Computed properties of Sc4Hf2AlInC2 (I4/mmm)

This crystal was built from Sc2HfInC (P4/mmm) by replacing 50% of the In by Al in an ordered pattern.

Method
Our DFT code relaxed the cell in r2SCAN, with our DFT code's soft PAW datasets, plane waves to 500 eV, Gaussian smearing of 0.1 eV. A copy was also relaxed with the hybrid HSE06 (our DFT code), PBEsol (our DFT code) and the hybrid HISS+SOC (our DFT code).

Computing times, on virtual CPUs of a shared AMD EPYC server
Method | k-points | One run
r2SCAN (our DFT code) | 7×7×7 | 49 s on 1 CPU
r2SCAN (VASP) | 7×7×7 | not given
PBEsol (our DFT code) | 7×7×7 | 48 s on 1 CPU
rSCAN (GPAW) | 7×7×7 | not given
SCAN+rVV10 (VASP) | 7×7×7 | not given
HISS+SOC (our DFT code) | 7×7×7 | 3.1 min on 16 CPUs
HSE06 (our DFT code) | 7×7×7 | 38 s on 8 CPUs
One run is the wall time to compute the 10-atom cell from scratch, at fixed geometry with those k-points, plus any analysis of its bands, orbitals and charges, which differs between methods.

The formation energy's elemental references include diamond-cubic C. HSE06 tends to make a metal's bands too wide and its moments too large, so a GGA is often nearer to measurement. HISS+SOC tends to make a metal's bands too wide and its moments too large, so a GGA is often nearer to measurement. HISS is a doubly range-separated hybrid on PBE, with exact exchange only at middle range. The density of states is a broadened average over interpolated bands, and can be 20% or more from the value at the Fermi level itself.

Structure
The crystal is tetragonal (I4/mmm). Its primitive cell in fractional coordinates:
a, b, c = 6.357, 6.357, 6.358 Å; α, β, γ = 119.99°, 119.99°, 90°
C 0.75 0.75 0.5
C 0.25 0.25 0.5
Sc 0 0.5 0.5
Sc 0.5 0 0.5
Sc 0 0 0.5
Sc 0.5 0.5 0.5
Al 0.5 0 0
In 0 0.5 0
Hf 0 0 0
Hf 0.5 0.5 0

Properties
Property | Method and value
Formation energy (eV/atom) | r2SCAN gives −0.734, HSE06 gives −0.715, PBEsol gives −0.645
Volume per atom (Å³) | r2SCAN gives 18.17, HSE06 gives 18.15, PBEsol gives 17.75, HISS+SOC gives 18.03
Bulk modulus (GPa) | HSE06 gives 123, PBEsol gives 122
Density of states within 0.4 eV of E_F (states/eV per atom) | r2SCAN gives 0.38, HSE06 gives 0.32, PBEsol gives 0.40, HISS+SOC gives 0.32
Shear modulus (GPa) | HSE06 gives 102, PBEsol gives 97
Debye temperature from elasticity (K) | HSE06 gives 496, PBEsol gives 482

It has no band gap in r2SCAN, and the states at the Fermi level are mainly Sc d and Hf d. It has none in HISS+SOC or HSE06 either.

Stability
At 0 K, r2SCAN finds no imaginary vibration at the zone centre.